Relaxed structures: CdIn2Te4

In CdIn2Te4, a fraction x of the In atoms was replaced by Al. Every composition used one cell of 7 atoms with 2 of these sites, and the atoms and the lattice relaxed.

CdIn2Te4 (I-4), relaxed in PBEsol+D3(BJ) (GPAW):
{"group": "I-4", "cell": {"a": 6.095, "c": 12.203}, "sites": [["Cd", "2a", 0, 0, 0], ["In", "2b", 0, 0, 0.5], ["In", "2d", 0, 0.5, 0.75], ["Te", "8g", 0.2141, 0.2844, 0.3586]]}

CdAlInTe4 (I-4), relaxed in PBE (VASP):
{"group": "I-4", "cell": {"a": 6.279, "c": 12.503}, "sites": [["Al", "2b", 0, 0, 0.5], ["Cd", "2a", 0, 0, 0], ["In", "2d", 0, 0.5, 0.75], ["Te", "8g", 0.2107, 0.2586, 0.3689]]}

CdAlInTe4 (I-4), relaxed in PBEsol+D3(BJ) (GPAW):
{"group": "I-4", "cell": {"a": 6.01, "c": 12.015}, "sites": [["Al", "2b", 0, 0, 0.5], ["Cd", "2a", 0, 0, 0], ["In", "2d", 0, 0.5, 0.75], ["Te", "8g", 0.2021, 0.2725, 0.3641]]}

CdAl2Te4 (I-4), relaxed in PBEsol+D3(BJ) (GPAW):
{"group": "I-4", "cell": {"a": 6.007, "c": 11.641}, "sites": [["Al", "2b", 0, 0, 0.5], ["Al", "2d", 0, 0.5, 0.75], ["Cd", "2a", 0, 0, 0], ["Te", "8g", 0.2176, 0.2579, 0.3588]]}
